Relaxed structures: Pt2Ni2GeSi3

A uniaxial stress strained Pt2Ni2GeSi3 along [100]. Positive strain is tensile. Indices refer to the conventional cell of the ordered crystal (Pm). The atoms and the rest of the lattice relaxed, so that the only stress is the imposed one.

Pt2Ni2GeSi3 (Pm), -1.5% uniaxial strain along [100], relaxed in PBE (VASP):
{"group": "Pm", "cell": {"a": 5.37, "b": 3.526, "c": 5.962, "beta": 90.47}, "sites": [["Ge", "1a", 0.6733, 0, 0.9366], ["Ni", "1a", 0.0087, 0, 0.2058], ["Ni", "1a", 0.501, 0, 0.3033], ["Pt", "1b", 0.0095, 0.5, 0.8119], ["Pt", "1b", 0.5005, 0.5, 0.6674], ["Si", "1a", 0.1797, 0, 0.5649], ["Si", "1b", 0.3059, 0.5, 0.1138], ["Si", "1b", 0.8212, 0.5, 0.3964]]}

Pt2Ni2GeSi3 (Pm), -0.75% uniaxial strain along [100], relaxed in PBE (VASP):
{"group": "Pm", "cell": {"a": 5.411, "b": 3.514, "c": 5.952, "beta": 90.42}, "sites": [["Ge", "1a", 0.674, 0, 0.937], ["Ni", "1a", 0.0085, 0, 0.2057], ["Ni", "1a", 0.5001, 0, 0.3032], ["Pt", "1b", 0.0096, 0.5, 0.8121], ["Pt", "1b", 0.5002, 0.5, 0.6675], ["Si", "1a", 0.1799, 0, 0.5646], ["Si", "1b", 0.3066, 0.5, 0.1123], ["Si", "1b", 0.8211, 0.5, 0.3976]]}

Pt2Ni2GeSi3 (Pm), +0.75% uniaxial strain along [100], relaxed in PBE (VASP):
{"group": "Pm", "cell": {"a": 5.493, "b": 3.492, "c": 5.931, "beta": 90.32}, "sites": [["Ge", "1a", 0.6754, 0, 0.9376], ["Ni", "1a", 0.008, 0, 0.2055], ["Ni", "1a", 0.4982, 0, 0.303], ["Pt", "1b", 0.01, 0.5, 0.8128], ["Pt", "1b", 0.4996, 0.5, 0.6676], ["Si", "1a", 0.1802, 0, 0.5641], ["Si", "1b", 0.3079, 0.5, 0.1098], ["Si", "1b", 0.8207, 0.5, 0.3997]]}

Pt2Ni2GeSi3 (Pm), +1.5% uniaxial strain along [100], relaxed in PBE (VASP):
{"group": "Pm", "cell": {"a": 5.534, "b": 3.48, "c": 5.921, "beta": 90.27}, "sites": [["Ge", "1a", 0.676, 0, 0.9379], ["Ni", "1a", 0.0078, 0, 0.2054], ["Ni", "1a", 0.4974, 0, 0.3029], ["Pt", "1b", 0.0103, 0.5, 0.8131], ["Pt", "1b", 0.4992, 0.5, 0.6675], ["Si", "1a", 0.1803, 0, 0.5638], ["Si", "1b", 0.3084, 0.5, 0.1086], ["Si", "1b", 0.8206, 0.5, 0.4007]]}

Pt2Ni2GeSi3 (Pm), +1.5% uniaxial strain along [100], other dimensions held, relaxed in PBE (VASP):
{"group": "Pm", "cell": {"a": 5.534, "b": 3.502, "c": 5.942, "beta": 90.38}, "sites": [["Ge", "1a", 0.6762, 0, 0.9372], ["Ni", "1a", 0.0072, 0, 0.2064], ["Ni", "1a", 0.4968, 0, 0.3022], ["Pt", "1b", 0.011, 0.5, 0.8125], ["Pt", "1b", 0.5, 0.5, 0.6673], ["Si", "1a", 0.1812, 0, 0.5646], ["Si", "1b", 0.3072, 0.5, 0.1095], ["Si", "1b", 0.8204, 0.5, 0.4004]]}
